Relaxed structures: GaSb

Biaxial strain was applied to GaSb in the (110) plane. Positive strain is tensile. The atoms and the rest of the lattice relaxed, so that the only stress is the imposed one.

GaSb (F-43m), -3% biaxial strain in the (110) plane, relaxed in r2SCAN (our DFT code):
{"group": "Imm2", "cell": {"a": 4.206, "b": 4.416, "c": 5.948}, "sites": [["Ga", "2a", 0, 0, 0.9962], ["Sb", "2b", 0, 0.5, 0.7538]]}

GaSb (F-43m), -3% biaxial strain in the (110) plane, relaxed in PBEsol (our DFT code):
{"group": "Imm2", "cell": {"a": 4.192, "b": 4.409, "c": 5.928}, "sites": [["Ga", "2a", 0, 0, 0.9958], ["Sb", "2b", 0, 0.5, 0.7542]]}

GaSb (F-43m), -3% biaxial strain in the (110) plane, relaxed in r2SCAN+D4 (our DFT code):
{"group": "Imm2", "cell": {"a": 4.187, "b": 4.398, "c": 5.922}, "sites": [["Ga", "2a", 0, 0, 0.996], ["Sb", "2b", 0, 0.5, 0.754]]}

GaSb (F-43m), -3% biaxial strain in the (110) plane, relaxed in HSE06 (our DFT code):
{"group": "Imm2", "cell": {"a": 4.211, "b": 4.417, "c": 5.955}, "sites": [["Ga", "2a", 0, 0, 0.9962], ["Sb", "2b", 0, 0.5, 0.7538]]}

GaSb (F-43m), -3% biaxial strain in the (110) plane, relaxed in LDA (CP2K):
{"group": "Imm2", "cell": {"a": 4.155, "b": 4.368, "c": 5.875}, "sites": [["Ga", "2a", 0, 0, 0.9959], ["Sb", "2b", 0, 0.5, 0.7541]]}

GaSb (F-43m), -1.5% biaxial strain in the (110) plane, relaxed in r2SCAN (our DFT code):
{"group": "Imm2", "cell": {"a": 4.271, "b": 4.373, "c": 6.04}, "sites": [["Ga", "2a", 0, 0, 0.9983], ["Sb", "2b", 0, 0.5, 0.7517]]}

GaSb (F-43m), -1.5% biaxial strain in the (110) plane, relaxed in PBEsol (our DFT code):
{"group": "Imm2", "cell": {"a": 4.257, "b": 4.36, "c": 6.02}, "sites": [["Ga", "2a", 0, 0, 0.9981], ["Sb", "2b", 0, 0.5, 0.7519]]}

GaSb (F-43m), -1.5% biaxial strain in the (110) plane, relaxed in r2SCAN+D4 (our DFT code):
{"group": "Imm2", "cell": {"a": 4.252, "b": 4.355, "c": 6.013}, "sites": [["Ga", "2a", 0, 0, 0.9982], ["Sb", "2b", 0, 0.5, 0.7518]]}

GaSb (F-43m), -1.5% biaxial strain in the (110) plane, relaxed in HSE06 (our DFT code):
{"group": "Imm2", "cell": {"a": 4.276, "b": 4.376, "c": 6.048}, "sites": [["Ga", "2a", 0, 0, 0.0017], ["Sb", "2b", 0, 0.5, 0.2483]]}

GaSb (F-43m), -1.5% biaxial strain in the (110) plane, relaxed in LDA (CP2K):
{"group": "Imm2", "cell": {"a": 4.219, "b": 4.322, "c": 5.966}, "sites": [["Ga", "2a", 0, 0, 0.9982], ["Sb", "2b", 0, 0.5, 0.7518]]}

GaSb (F-43m), +1.5% biaxial strain in the (110) plane, relaxed in r2SCAN (our DFT code):
{"group": "Imm2", "cell": {"a": 4.305, "b": 4.401, "c": 6.224}, "sites": [["Ga", "2a", 0, 0, 0.9986], ["Sb", "2b", 0, 0.5, 0.7514]]}

GaSb (F-43m), +1.5% biaxial strain in the (110) plane, relaxed in PBEsol (our DFT code):
{"group": "Imm2", "cell": {"a": 4.286, "b": 4.386, "c": 6.203}, "sites": [["Ga", "2a", 0, 0, 0.9984], ["Sb", "2b", 0, 0.5, 0.7516]]}

GaSb (F-43m), +1.5% biaxial strain in the (110) plane, relaxed in r2SCAN+D4 (our DFT code):
{"group": "Imm2", "cell": {"a": 4.285, "b": 4.382, "c": 6.197}, "sites": [["Ga", "2a", 0, 0, 0.0015], ["Sb", "2b", 0, 0.5, 0.2485]]}

GaSb (F-43m), +1.5% biaxial strain in the (110) plane, relaxed in HSE06 (our DFT code):
{"group": "Imm2", "cell": {"a": 4.311, "b": 4.407, "c": 6.232}, "sites": [["Ga", "2a", 0, 0, 0.9986], ["Sb", "2b", 0, 0.5, 0.7514]]}

GaSb (F-43m), +1.5% biaxial strain in the (110) plane, relaxed in LDA (CP2K):
{"group": "Imm2", "cell": {"a": 4.25, "b": 4.347, "c": 6.148}, "sites": [["Ga", "2a", 0, 0, 0.0016], ["Sb", "2b", 0, 0.5, 0.2484]]}

GaSb (F-43m), +3% biaxial strain in the (110) plane, relaxed in r2SCAN (our DFT code):
{"group": "Imm2", "cell": {"a": 4.279, "b": 4.466, "c": 6.316}, "sites": [["Ga", "2a", 0, 0, 0.9975], ["Sb", "2b", 0, 0.5, 0.7525]]}

GaSb (F-43m), +3% biaxial strain in the (110) plane, relaxed in PBEsol (our DFT code):
{"group": "Imm2", "cell": {"a": 4.257, "b": 4.451, "c": 6.295}, "sites": [["Ga", "2a", 0, 0, 0.0028], ["Sb", "2b", 0, 0.5, 0.2472]]}

GaSb (F-43m), +3% biaxial strain in the (110) plane, relaxed in r2SCAN+D4 (our DFT code):
{"group": "Imm2", "cell": {"a": 4.258, "b": 4.446, "c": 6.288}, "sites": [["Ga", "2a", 0, 0, 0.9973], ["Sb", "2b", 0, 0.5, 0.7527]]}

GaSb (F-43m), +3% biaxial strain in the (110) plane, relaxed in HSE06 (our DFT code) (doubtful: the result may have an error that comes from the set-up or the analysis):
{"group": "Imm2", "cell": {"a": 4.285, "b": 4.472, "c": 6.324}, "sites": [["Ga", "2a", 0, 0, 0.9986], ["Sb", "2b", 0, 0.5, 0.7514]]}

GaSb (F-43m), +3% biaxial strain in the (110) plane, relaxed in LDA (CP2K):
{"group": "Imm2", "cell": {"a": 4.222, "b": 4.412, "c": 6.239}, "sites": [["Ga", "2a", 0, 0, 0.9973], ["Sb", "2b", 0, 0.5, 0.7527]]}

GaSb (F-43m), +3% biaxial strain in the (110) plane, other dimensions held, relaxed in r2SCAN (our DFT code):
{"group": "Imm2", "cell": {"a": 4.336, "b": 4.466, "c": 6.316}, "sites": [["Ga", "2a", 0, 0, 0.9983], ["Sb", "2b", 0, 0.5, 0.7517]]}

GaSb (F-43m), +3% biaxial strain in the (110) plane, other dimensions held, relaxed in PBEsol (our DFT code):
{"group": "Imm2", "cell": {"a": 4.321, "b": 4.451, "c": 6.295}, "sites": [["Ga", "2a", 0, 0, 0.0018], ["Sb", "2b", 0, 0.5, 0.2482]]}

GaSb (F-43m), +3% biaxial strain in the (110) plane, other dimensions held, relaxed in r2SCAN+D4 (our DFT code):
{"group": "Imm2", "cell": {"a": 4.317, "b": 4.446, "c": 6.288}, "sites": [["Ga", "2a", 0, 0, 0.9982], ["Sb", "2b", 0, 0.5, 0.7518]]}

GaSb (F-43m), +3% biaxial strain in the (110) plane, other dimensions held, relaxed in HSE06 (our DFT code) (doubtful: the result may have an error that comes from the set-up or the analysis):
{"group": "Imm2", "cell": {"a": 4.341, "b": 4.472, "c": 6.324}, "sites": [["Ga", "2a", 0, 0, 0.9994], ["Sb", "2b", 0, 0.5, 0.7506]]}

GaSb (F-43m), +3% biaxial strain in the (110) plane, other dimensions held, relaxed in LDA (CP2K):
{"group": "Imm2", "cell": {"a": 4.283, "b": 4.412, "c": 6.239}, "sites": [["Ga", "2a", 0, 0, 0.9982], ["Sb", "2b", 0, 0.5, 0.7518]]}
